Relaxed structures: NiAs

The outermost plane of As on both faces of a (10-10) film of NiAs was replaced by P, Sb or Bi. The film has 12 atoms in its cell. They relaxed, at the in-plane lattice that an earlier step gave it.

A (10-10) film of NiAs, about 9 Å thick, relaxed in PBEsol (VASP):
12
Lattice="3.6011 0 0 0 4.9456 0 0 0 21.3164" pbc="T T F"
As 0 1.236 6.653
Ni 1.801 0.033 7.674
Ni 1.801 2.44 7.674
As 0 3.709 8.477
As 1.801 1.236 9.704
Ni 0 0 10.658
Ni 0 2.473 10.658
As 1.801 3.709 11.613
As 0 1.236 12.839
Ni 1.801 2.506 13.642
Ni 1.801 4.913 13.642
As 0 3.709 14.663

A (10-10) film of NiAs, about 9 Å thick, with P for the outermost As, relaxed in PBEsol (VASP):
12
Lattice="3.6011 0 0 0 4.9456 0 0 0 21.0106" pbc="T T F"
P 0 1.236 6.674
Ni 1.801 0.058 7.488
Ni 1.801 2.415 7.488
As 0 3.709 8.309
As 1.801 1.236 9.55
Ni 0 0 10.505
Ni 0 2.473 10.505
As 1.801 3.709 11.46
As 0 1.236 12.702
Ni 1.801 2.531 13.523
Ni 1.801 4.888 13.523
P 0 3.709 14.337

A (10-10) film of NiAs, about 9 Å thick, with Sb for the outermost As, relaxed in PBEsol (VASP):
12
Lattice="3.6011 0 0 0 4.9456 0 0 0 21.0106" pbc="T T F"
Sb 0 1.236 6.215
Ni 1.801 0.011 7.55
Ni 1.801 2.462 7.55
As 0 3.709 8.341
As 1.801 1.236 9.546
Ni 0 0 10.505
Ni 0 2.473 10.505
As 1.801 3.709 11.464
As 0 1.236 12.67
Ni 1.801 2.483 13.461
Ni 1.801 4.935 13.461
Sb 0 3.709 14.795

A (10-10) film of NiAs, about 9 Å thick, with Bi for the outermost As, relaxed in PBEsol (VASP):
12
Lattice="3.6011 0 0 0 4.9456 0 0 0 21.0106" pbc="T T F"
Bi 0 1.236 6.026
Ni 1.801 0.002 7.559
Ni 1.801 2.471 7.559
As 0 3.709 8.346
As 1.801 1.236 9.539
Ni 0 0 10.505
Ni 0 2.473 10.505
As 1.801 3.709 11.471
As 0 1.236 12.664
Ni 1.801 2.475 13.452
Ni 1.801 4.943 13.452
Bi 0 3.709 14.985
